Relaxed structures: MnFeCo2Ni4

A uniaxial stress strained MnFeCo2Ni4 along [001]. Positive strain is tensile. Indices refer to the conventional cell of the ordered crystal (Pmm2). On the tetragonal axes of the simpler crystal in which Co and Ni aren't told apart, [001] is of the type <001>. The atoms and the rest of the lattice relaxed, so that the only stress is the imposed one.

MnFeCo2Ni4 (Pmm2), spin-polarized, relaxed in PBEsol (VASP):
{"group": "Pmm2", "cell": {"a": 3.477, "b": 3.491, "c": 6.991}, "sites": [["Co", "1c", 0.5, 0, 0.7516], ["Co", "1d", 0.5, 0.5, 0.5013], ["Fe", "1a", 0, 0, 0.997], ["Mn", "1a", 0, 0, 0.501], ["Ni", "1b", 0, 0.5, 0.2476], ["Ni", "1b", 0, 0.5, 0.7538], ["Ni", "1c", 0.5, 0, 0.2484], ["Ni", "1d", 0.5, 0.5, 0.9992]]}

MnFeCo2Ni4 (Pmm2), -0.5% uniaxial strain along [001], spin-polarized, relaxed in PBEsol (VASP):
{"group": "Pmm2", "cell": {"a": 3.484, "b": 3.497, "c": 6.956}, "sites": [["Co", "1c", 0.5, 0, 0.7515], ["Co", "1d", 0.5, 0.5, 0.5014], ["Fe", "1a", 0, 0, 0.9969], ["Mn", "1a", 0, 0, 0.5011], ["Ni", "1b", 0, 0.5, 0.2477], ["Ni", "1b", 0, 0.5, 0.7538], ["Ni", "1c", 0.5, 0, 0.2484], ["Ni", "1d", 0.5, 0.5, 0.9991]]}

MnFeCo2Ni4 (Pmm2), +0.5% uniaxial strain along [001], spin-polarized, relaxed in PBEsol (VASP):
{"group": "Pmm2", "cell": {"a": 3.471, "b": 3.485, "c": 7.026}, "sites": [["Co", "1c", 0.5, 0, 0.7517], ["Co", "1d", 0.5, 0.5, 0.5013], ["Fe", "1a", 0, 0, 0.9971], ["Mn", "1a", 0, 0, 0.5009], ["Ni", "1b", 0, 0.5, 0.2476], ["Ni", "1b", 0, 0.5, 0.7538], ["Ni", "1c", 0.5, 0, 0.2484], ["Ni", "1d", 0.5, 0.5, 0.9992]]}

MnFeCo2Ni4 (Pmm2), +1% uniaxial strain along [001], spin-polarized, relaxed in PBEsol (VASP):
{"group": "Pmm2", "cell": {"a": 3.464, "b": 3.48, "c": 7.061}, "sites": [["Co", "1c", 0.5, 0, 0.7517], ["Co", "1d", 0.5, 0.5, 0.5012], ["Fe", "1a", 0, 0, 0.9972], ["Mn", "1a", 0, 0, 0.5009], ["Ni", "1b", 0, 0.5, 0.2475], ["Ni", "1b", 0, 0.5, 0.7538], ["Ni", "1c", 0.5, 0, 0.2484], ["Ni", "1d", 0.5, 0.5, 0.9992]]}

MnFeCo2Ni4 (Pmm2), +1% uniaxial strain along [001], other dimensions held, spin-polarized, relaxed in PBEsol (VASP):
{"group": "Pmm2", "cell": {"a": 3.477, "b": 3.491, "c": 7.061}, "sites": [["Co", "1c", 0.5, 0, 0.7518], ["Co", "1d", 0.5, 0.5, 0.5013], ["Fe", "1a", 0, 0, 0.9971], ["Mn", "1a", 0, 0, 0.5007], ["Ni", "1b", 0, 0.5, 0.2474], ["Ni", "1b", 0, 0.5, 0.754], ["Ni", "1c", 0.5, 0, 0.2483], ["Ni", "1d", 0.5, 0.5, 0.9993]]}
